Relaxed structures: Na2LiPSe4

In Na2LiPSe4, every P atom was replaced by As or Sb. Each began in the structure of Na2LiPSe4, and the atoms and the lattice relaxed within its symmetry.

Na2LiAsSe4 (I-4), unstable to distortion according to a learned potential, relaxed in LDA (SIESTA):
{"group": "I-4", "cell": {"a": 7.199, "c": 7.496}, "sites": [["As", "2c", 0, 0.5, 0.25], ["Li", "2b", 0, 0, 0.5], ["Na", "2a", 0, 0, 0], ["Na", "2d", 0, 0.5, 0.75], ["Se", "8g", 0.1752, 0.7099, 0.4273]]}

Na2LiSbSe4 (I-4), relaxed in LDA (SIESTA) (doubtful: it relaxed to a cell whose proportions differ from the given one's by over 8%):
{"group": "I-4", "cell": {"a": 7.28, "c": 7.783}, "sites": [["Li", "2b", 0, 0, 0.5], ["Na", "2a", 0, 0, 0], ["Na", "2d", 0, 0.5, 0.75], ["Sb", "2c", 0, 0.5, 0.25], ["Se", "8g", 0.1866, 0.7181, 0.432]]}

Na2LiSbSe4 (I-4), held on the lattice of Na2LiPSe4, relaxed in r2SCAN (our DFT code):
{"group": "I-4", "cell": {"a": 7.137, "c": 7.801}, "sites": [["Li", "2b", 0, 0, 0.5], ["Na", "2a", 0, 0, 0], ["Na", "2d", 0, 0.5, 0.75], ["Sb", "2c", 0, 0.5, 0.25], ["Se", "8g", 0.1884, 0.7217, 0.4222]]}

Na2LiSbSe4 (I-4), held on the lattice of Na2LiPSe4, relaxed in LDA (SIESTA):
{"group": "I-4", "cell": {"a": 7.11, "c": 7.395}, "sites": [["Li", "2b", 0, 0, 0.5], ["Na", "2a", 0, 0, 0], ["Na", "2d", 0, 0.5, 0.75], ["Sb", "2c", 0, 0.5, 0.25], ["Se", "8g", 0.1922, 0.7234, 0.4361]]}
